Relaxed structures: MgCdAl4O8

Biaxial strain was applied to MgCdAl4O8 in the (001) plane. Positive strain is tensile. The atoms and the rest of the lattice relaxed, so that the only stress is the imposed one.

MgCdAl4O8 (F-43m), -3% biaxial strain in the (001) plane, relaxed in PBE (VASP):
{"group": "I-4m2", "cell": {"a": 5.716, "c": 8.642}, "sites": [["Al", "8i", 0, 0.2508, 0.8754], ["Cd", "2c", 0, 0.5, 0.25], ["Mg", "2b", 0, 0, 0.5], ["O", "8i", 0, 0.2156, 0.0999], ["O", "8i", 0, 0.2731, 0.643]]}

MgCdAl4O8 (F-43m), -1.5% biaxial strain in the (001) plane, relaxed in PBE (VASP):
{"group": "I-4m2", "cell": {"a": 5.804, "c": 8.487}, "sites": [["Al", "8i", 0, 0.2505, 0.8751], ["Cd", "2c", 0, 0.5, 0.25], ["Mg", "2b", 0, 0, 0.5], ["O", "8i", 0, 0.2125, 0.1023], ["O", "8i", 0, 0.2758, 0.6412]]}

MgCdAl4O8 (F-43m), +1.5% biaxial strain in the (001) plane, relaxed in PBE (VASP):
{"group": "I-4m2", "cell": {"a": 5.981, "c": 8.18}, "sites": [["Al", "8i", 0, 0.25, 0.1253], ["Cd", "2d", 0, 0.5, 0.75], ["Mg", "2b", 0, 0, 0.5], ["O", "8i", 0, 0.207, 0.8926], ["O", "8i", 0, 0.2808, 0.363]]}

MgCdAl4O8 (F-43m), +3% biaxial strain in the (001) plane, relaxed in PBE (VASP):
{"group": "I-4m2", "cell": {"a": 6.069, "c": 8.027}, "sites": [["Al", "8i", 0, 0.2497, 0.1255], ["Cd", "2d", 0, 0.5, 0.75], ["Mg", "2b", 0, 0, 0.5], ["O", "8i", 0, 0.2046, 0.8898], ["O", "8i", 0, 0.283, 0.3652]]}

MgCdAl4O8 (F-43m), +3% biaxial strain in the (001) plane, other dimensions held, relaxed in PBE (VASP):
{"group": "I-4m2", "cell": {"a": 6.069, "c": 8.333}, "sites": [["Al", "8i", 0, 0.2497, 0.1253], ["Cd", "2d", 0, 0.5, 0.75], ["Mg", "2b", 0, 0, 0.5], ["O", "8i", 0, 0.2072, 0.8936], ["O", "8i", 0, 0.2812, 0.3616]]}
